Relaxed structures: OsAlO4

In OsAlO4, a fraction x of the Al atoms was replaced by In. Every composition used one cell of 12 atoms with 2 of these sites, and the atoms and the lattice relaxed.

OsAlO4 (P21/c), spin-polarized, relaxed in optPBE-vdW (VASP):
{"group": "P2_1/c", "cell": {"a": 5.399, "b": 4.519, "c": 5.437, "beta": 112.89}, "sites": [["Al", "2a", 0, 0, 0], ["O", "4e", 0.1459, 0.6979, 0.8411], ["O", "4e", 0.3417, 0.1926, 0.1431], ["Os", "2d", 0.5, 0, 0.5]]}

OsAlO4 (P21/c), spin-polarized, relaxed in HSEsol (our DFT code) (doubtful):
{"group": "P2_1/c", "cell": {"a": 5.286, "b": 4.433, "c": 5.333, "beta": 112.73}, "sites": [["Al", "2a", 0, 0, 0], ["O", "4e", 0.1518, 0.7003, 0.8401], ["O", "4e", 0.3415, 0.1976, 0.145], ["Os", "2d", 0.5, 0, 0.5]]}

OsAlO4 (P21/c), spin-polarized, relaxed in LDA (SIESTA):
{"group": "P2_1/c", "cell": {"a": 5.29, "b": 4.41, "c": 5.338, "beta": 112.7}, "sites": [["Al", "2a", 0, 0, 0], ["O", "4e", 0.1466, 0.6979, 0.8424], ["O", "4e", 0.3433, 0.1941, 0.1462], ["Os", "2d", 0.5, 0, 0.5]]}

Os2AlInO8 (P-1), spin-polarized, relaxed in PBEsol (our DFT code):
{"group": "P-1", "cell": {"a": 4.58, "b": 5.491, "c": 5.507, "alpha": 111.47, "beta": 90.08, "gamma": 90.22}, "sites": [["Al", "1a", 0, 0, 0], ["In", "1e", 0.5, 0.5, 0], ["O", "2i", 0.1596, 0.3392, 0.1478], ["O", "2i", 0.2074, 0.8454, 0.6581], ["O", "2i", 0.2911, 0.3275, 0.6194], ["O", "2i", 0.293, 0.8765, 0.1722], ["Os", "1f", 0.5, 0, 0.5], ["Os", "1g", 0, 0.5, 0.5]]}

Os2AlInO8 (P-1), spin-polarized, relaxed in optPBE-vdW (VASP):
{"group": "P-1", "cell": {"a": 4.648, "b": 5.571, "c": 5.577, "alpha": 111.48, "beta": 90.03, "gamma": 90.18}, "sites": [["Al", "1a", 0, 0, 0], ["In", "1e", 0.5, 0.5, 0], ["O", "2i", 0.1599, 0.3366, 0.1454], ["O", "2i", 0.2058, 0.8478, 0.6609], ["O", "2i", 0.2919, 0.8766, 0.1723], ["O", "2i", 0.2938, 0.3313, 0.6213], ["Os", "1f", 0.5, 0, 0.5], ["Os", "1g", 0, 0.5, 0.5]]}

Os2AlInO8 (P-1), spin-polarized, relaxed in r2SCAN (our DFT code) (doubtful):
{"group": "P-1", "cell": {"a": 4.608, "b": 5.494, "c": 5.506, "alpha": 68.42, "beta": 89.97, "gamma": 89.97}, "sites": [["Al", "1a", 0, 0, 0], ["In", "1e", 0.5, 0.5, 0], ["O", "2i", 0.158, 0.6599, 0.1472], ["O", "2i", 0.2035, 0.153, 0.6602], ["O", "2i", 0.2947, 0.1239, 0.1706], ["O", "2i", 0.2977, 0.6679, 0.6203], ["Os", "1f", 0.5, 0, 0.5], ["Os", "1g", 0, 0.5, 0.5]]}

Os2AlInO8 (P-1), spin-polarized, relaxed in HSE06 (our DFT code) (doubtful):
{"group": "P-1", "cell": {"a": 4.605, "b": 5.488, "c": 5.502, "alpha": 68.17, "beta": 89.96, "gamma": 89.92}, "sites": [["Al", "1a", 0, 0, 0], ["In", "1e", 0.5, 0.5, 0], ["O", "2i", 0.1573, 0.3418, 0.8485], ["O", "2i", 0.204, 0.846, 0.3412], ["O", "2i", 0.2968, 0.8753, 0.8297], ["O", "2i", 0.2972, 0.332, 0.3781], ["Os", "1f", 0.5, 0, 0.5], ["Os", "1g", 0, 0.5, 0.5]]}

Os2AlInO8 (P-1), spin-polarized, relaxed in HSEsol (our DFT code) (doubtful):
{"group": "P-1", "cell": {"a": 4.573, "b": 5.45, "c": 5.46, "alpha": 111.63, "beta": 90.04, "gamma": 90.04}, "sites": [["Al", "1a", 0, 0, 0], ["In", "1e", 0.5, 0.5, 0], ["O", "2i", 0.1573, 0.6576, 0.8494], ["O", "2i", 0.2032, 0.1539, 0.3412], ["O", "2i", 0.2969, 0.1243, 0.83], ["O", "2i", 0.298, 0.6677, 0.3786], ["Os", "1f", 0.5, 0, 0.5], ["Os", "1g", 0, 0.5, 0.5]]}

Os2AlInO8 (P-1), spin-polarized, relaxed in LDA (SIESTA) (doubtful):
{"group": "P-1", "cell": {"a": 4.538, "b": 5.457, "c": 5.466, "alpha": 110.99, "beta": 90.23, "gamma": 90.24}, "sites": [["Al", "1a", 0, 0, 0], ["In", "1e", 0.5, 0.5, 0], ["O", "2i", 0.1583, 0.3402, 0.1489], ["O", "2i", 0.2086, 0.845, 0.6587], ["O", "2i", 0.2904, 0.3249, 0.6196], ["O", "2i", 0.2914, 0.8767, 0.1717], ["Os", "1f", 0.5, 0, 0.5], ["Os", "1g", 0, 0.5, 0.5]]}

OsInO4 (P21/c), spin-polarized, relaxed in PBEsol (our DFT code):
{"group": "P2_1/c", "cell": {"a": 5.686, "b": 4.713, "c": 5.549, "beta": 108.91}, "sites": [["In", "2a", 0, 0, 0], ["O", "4e", 0.171, 0.6589, 0.8753], ["O", "4e", 0.3774, 0.2112, 0.1753], ["Os", "2d", 0.5, 0, 0.5]]}

OsInO4 (P21/c), spin-polarized, relaxed in optPBE-vdW (VASP) (doubtful):
{"group": "P2_1/c", "cell": {"a": 5.76, "b": 4.797, "c": 5.635, "beta": 108.93}, "sites": [["In", "2a", 0, 0, 0], ["O", "4e", 0.1699, 0.66, 0.8743], ["O", "4e", 0.3759, 0.2107, 0.1736], ["Os", "2d", 0.5, 0, 0.5]]}

OsInO4 (P21/c), spin-polarized, relaxed in r2SCAN (our DFT code) (doubtful):
{"group": "P2_1/c", "cell": {"a": 5.731, "b": 4.712, "c": 5.612, "beta": 110.29}, "sites": [["In", "2a", 0, 0, 0], ["O", "4e", 0.1713, 0.6653, 0.8733], ["O", "4e", 0.371, 0.2147, 0.1792], ["Os", "2d", 0.5, 0, 0.5]]}

OsInO4 (P21/c), spin-polarized, relaxed in HSE06 (our DFT code) (doubtful):
{"group": "P2_1/c", "cell": {"a": 5.698, "b": 4.703, "c": 5.571, "beta": 109.63}, "sites": [["In", "2a", 0, 0, 0], ["O", "4e", 0.1762, 0.6701, 0.8686], ["O", "4e", 0.3701, 0.2189, 0.1756], ["Os", "2d", 0.5, 0, 0.5]]}
